Relaxed structures: Pt3Ni5Si8

In Pt3Ni5Si8, one Ni atom in 10 (site 5 of 5) was replaced by Mn, Fe or Au. All runs used one cell of 32 atoms, in which the atoms and the lattice relaxed.

Mn substituting for Ni (site 5 of 5) in Pt3Ni5Si8 (Pm), 1 in 10, relaxed in PBE:
32
Lattice="5.3198 -3.4523 -0.0061 -5.3198 -3.4523 0.0061 0.0131 3.4523 -11.7087" pbc="T T T"
Si -1.777 0.004 -11.315
Si 3.542 -0.004 -11.321
Pt -0.007 -1.726 -10.648
Pt -0.013 1.726 -10.642
Ni -2.651 -1.726 -9.932
Ni 2.661 -1.726 -9.937
Si 0.995 -3.451 -9.273
Si 0.995 -0.001 -9.273
Si -0.89 -1.726 -8.309
Si -0.909 1.726 -8.296
Pt -2.605 -0.017 -7.639
Pt 2.715 0.017 -7.645
Ni 0.055 -3.441 -7.006
Ni 0.055 -0.011 -7.006
Si -3.725 -1.726 -6.27
Si 1.611 -1.726 -6.309
Si -1.539 -3.49 -5.324
Si -1.539 0.037 -5.324
Mn -0.036 -5.178 -4.704
Ni -0.027 -1.726 -4.702
Pt -2.631 -1.726 -4.031
Pt 2.565 -1.726 -4.013
Si 0.861 -3.49 -3.331
Si 0.861 0.038 -3.331
Si -0.892 -5.178 -2.45
Si -0.939 -1.726 -2.342
Ni -2.653 -3.467 -1.78
Ni 2.666 -3.437 -1.786
Ni 0.003 -3.456 -1.128
Ni 0.003 0.004 -1.128
Si 1.732 -5.178 -0.584
Si 1.725 -1.726 -0.558

Fe substituting for Ni (site 5 of 5) in Pt3Ni5Si8 (Pm), 1 in 10, relaxed in PBE:
32
Lattice="5.3159 -3.4588 -0.004 -5.3159 -3.4588 0.004 0.0087 3.4588 -11.6675" pbc="T T T"
Si -1.782 0.001 -11.28
Si 3.534 0 -11.284
Pt -0.01 -1.729 -10.606
Pt -0.02 1.729 -10.612
Ni -2.657 -1.729 -9.897
Ni 2.656 -1.729 -9.904
Si 0.989 -3.46 -9.241
Si 0.989 0.002 -9.241
Si -0.892 -1.729 -8.267
Si -0.914 1.729 -8.267
Pt -2.606 -0.02 -7.611
Pt 2.71 0.02 -7.615
Ni 0.053 -3.458 -6.961
Ni 0.053 0 -6.961
Si 1.607 -1.729 -6.293
Si -3.732 -1.729 -6.241
Si -1.544 -3.499 -5.303
Si -1.544 0.04 -5.303
Fe -0.033 -5.188 -4.671
Ni -0.029 -1.729 -4.699
Pt -2.645 -1.729 -4.009
Pt 2.582 -1.729 -3.997
Si 0.859 -3.492 -3.332
Si 0.859 0.034 -3.332
Si -0.9 -5.188 -2.421
Si -0.93 -1.729 -2.345
Ni -2.651 -3.467 -1.786
Ni 2.665 -3.451 -1.79
Ni 0.005 -3.461 -1.134
Ni 0.005 0.002 -1.134
Si 1.73 -5.188 -0.584
Si 1.733 -1.729 -0.561

Au substituting for Ni (site 5 of 5) in Pt3Ni5Si8 (Pm), 1 in 10, relaxed in PBE:
32
Lattice="5.3917 -3.4917 -0.0032 -5.3917 -3.4917 0.0032 0.007 3.4917 -11.7041" pbc="T T T"
Si -1.797 0.008 -11.289
Si 3.595 -0.008 -11.292
Pt -0.014 -1.746 -10.657
Pt 0.001 1.746 -10.644
Ni -2.69 -1.746 -9.934
Ni 2.701 -1.746 -9.94
Si 0.995 -3.48 -9.298
Si 0.995 -0.012 -9.298
Si -0.937 -1.746 -8.33
Si -0.889 1.746 -8.324
Pt -2.649 0.05 -7.679
Pt 2.743 -0.05 -7.682
Ni 0.032 -3.46 -7.016
Ni 0.032 -0.032 -7.016
Si -3.704 -1.746 -6.469
Si 1.597 -1.746 -6.307
Si -1.684 -3.423 -5.396
Si -1.684 -0.069 -5.396
Au 0.002 -5.238 -4.744
Ni -0.033 -1.746 -4.716
Pt -2.675 -1.746 -3.982
Pt 2.677 -1.746 -4.01
Si 0.935 -3.393 -3.235
Si 0.935 -0.099 -3.235
Si -0.942 -1.746 -2.337
Si -1.048 -5.238 -2.186
Ni -2.671 -3.482 -1.768
Ni 2.721 -3.501 -1.771
Ni 0.008 -3.481 -1.112
Ni 0.008 -0.011 -1.112
Si 1.769 -5.238 -0.547
Si 1.785 -1.746 -0.54
